Relaxed structures: TaIr3

In TaIr3, one Ir atom in 24 was replaced by Fe or Ag. All runs used one cell of 32 atoms, in which the atoms and the lattice relaxed.

Fe substituting for Ir in TaIr3 (Pm-3m), 1 in 24, relaxed in r2SCAN:
{"group": "P4/mmm", "cell": {"a": 7.779, "c": 7.776}, "sites": [["Fe", "1a", 0, 0, 0], ["Ir", "1b", 0, 0, 0.5], ["Ir", "1c", 0.5, 0.5, 0], ["Ir", "1d", 0.5, 0.5, 0.5], ["Ir", "2e", 0, 0.5, 0.5], ["Ir", "2f", 0, 0.5, 0], ["Ir", "8s", 0, 0.2482, 0.2475], ["Ir", "8t", 0.2499, 0.5, 0.2501], ["Ta", "4j", 0.2463, 0.2463, 0], ["Ta", "4k", 0.2504, 0.2504, 0.5]]}

Fe substituting for Ir in TaIr3 (Pm-3m), 1 in 24, relaxed in PBEsol:
{"group": "P4/mmm", "cell": {"a": 7.748, "c": 7.749}, "sites": [["Fe", "1a", 0, 0, 0], ["Ir", "1b", 0, 0, 0.5], ["Ir", "1c", 0.5, 0.5, 0], ["Ir", "1d", 0.5, 0.5, 0.5], ["Ir", "2e", 0, 0.5, 0.5], ["Ir", "2f", 0, 0.5, 0], ["Ir", "8s", 0, 0.2482, 0.2477], ["Ir", "8t", 0.2499, 0.5, 0.2501], ["Ta", "4j", 0.2463, 0.2463, 0], ["Ta", "4k", 0.2503, 0.2503, 0.5]]}

Ag substituting for Ir in TaIr3 (Pm-3m), 1 in 24, relaxed in r2SCAN:
{"group": "P4/mmm", "cell": {"a": 7.828, "c": 7.771}, "sites": [["Ag", "1a", 0, 0, 0], ["Ir", "1b", 0, 0, 0.5], ["Ir", "1c", 0.5, 0.5, 0], ["Ir", "1d", 0.5, 0.5, 0.5], ["Ir", "2e", 0, 0.5, 0.5], ["Ir", "2f", 0, 0.5, 0], ["Ir", "8s", 0, 0.2517, 0.2524], ["Ir", "8t", 0.2506, 0.5, 0.2501], ["Ta", "4j", 0.2546, 0.2546, 0], ["Ta", "4k", 0.2497, 0.2497, 0.5]]}

Ag substituting for Ir in TaIr3 (Pm-3m), 1 in 24, relaxed in PBEsol:
{"group": "P4/mmm", "cell": {"a": 7.795, "c": 7.744}, "sites": [["Ag", "1a", 0, 0, 0], ["Ir", "1b", 0, 0, 0.5], ["Ir", "1c", 0.5, 0.5, 0], ["Ir", "1d", 0.5, 0.5, 0.5], ["Ir", "2e", 0, 0.5, 0.5], ["Ir", "2f", 0, 0.5, 0], ["Ir", "8s", 0, 0.2516, 0.2522], ["Ir", "8t", 0.2506, 0.5, 0.25], ["Ta", "4j", 0.2543, 0.2543, 0], ["Ta", "4k", 0.2497, 0.2497, 0.5]]}
